Monoclinic Sc6BC from first principles

Sc6BC was built from Sc3C (R-3m) by making a 2 + 2 superlattice of C and B (11-20) planes.

Structure relaxed by PBEsol in the program VASP. Relaxed separately: the machine-learned potential PET-OMat-S.

Computing times, on virtual CPUs of a shared Intel Xeon server
Method | k-points | One run
PBEsol (VASP) | 6×5×4 | 3.6 min on 8 CPUs
PET-OMat-S | n/a | under 1 s on 1 CPU
One run is the wall time to compute the 16-atom cell from scratch, at fixed geometry with those k-points, plus any analysis of its bands, orbitals and charges, which differs between methods.

The formation energy's elemental references include diamond-cubic C. The density of states is a broadened average over interpolated bands, and can be 20% or more from the value at the Fermi level itself.

The crystal is monoclinic (P2/c). Its primitive cell in POSCAR format:
Sc6BC
1.0
-1.5229 5.3939 0
0 0 6.8753
8.6418 -0.3252 0
B C Sc
2 2 12
Direct
0.5 0.9988 0.5
0 0.2512 0.5
0.5 0.5038 0.5
0 0.7462 0.5
0 0.9987 0
0 0.5012 0
0.5 0.2513 0
0.5 0.7488 0
0.7803 0.988 0.3431
0.7607 0.5112 0.3493
0.2803 0.262 0.3431
0.2607 0.7388 0.3493
0.2197 0.988 0.6569
0.2393 0.5112 0.6507
0.7197 0.262 0.6569
0.7393 0.7388 0.6507

Method | Formation energy (eV/atom) | Volume per atom (Å³) | Bulk modulus (GPa) | Density of states within 0.4 eV of E_F (states/eV per atom)
PBEsol | −0.116 | 19.82 | n/a | 1.31
PET-OMat-S | −0.140 | 20.62 | 57 | n/a

It has no band gap in PBEsol, and the states at the Fermi level are mainly Sc d. r2SCAN in the program VASP has no result, as it relaxes the crystal to another structure.

At 0 K, PET-OMat-S finds no imaginary vibration in a supercell of 64 atoms.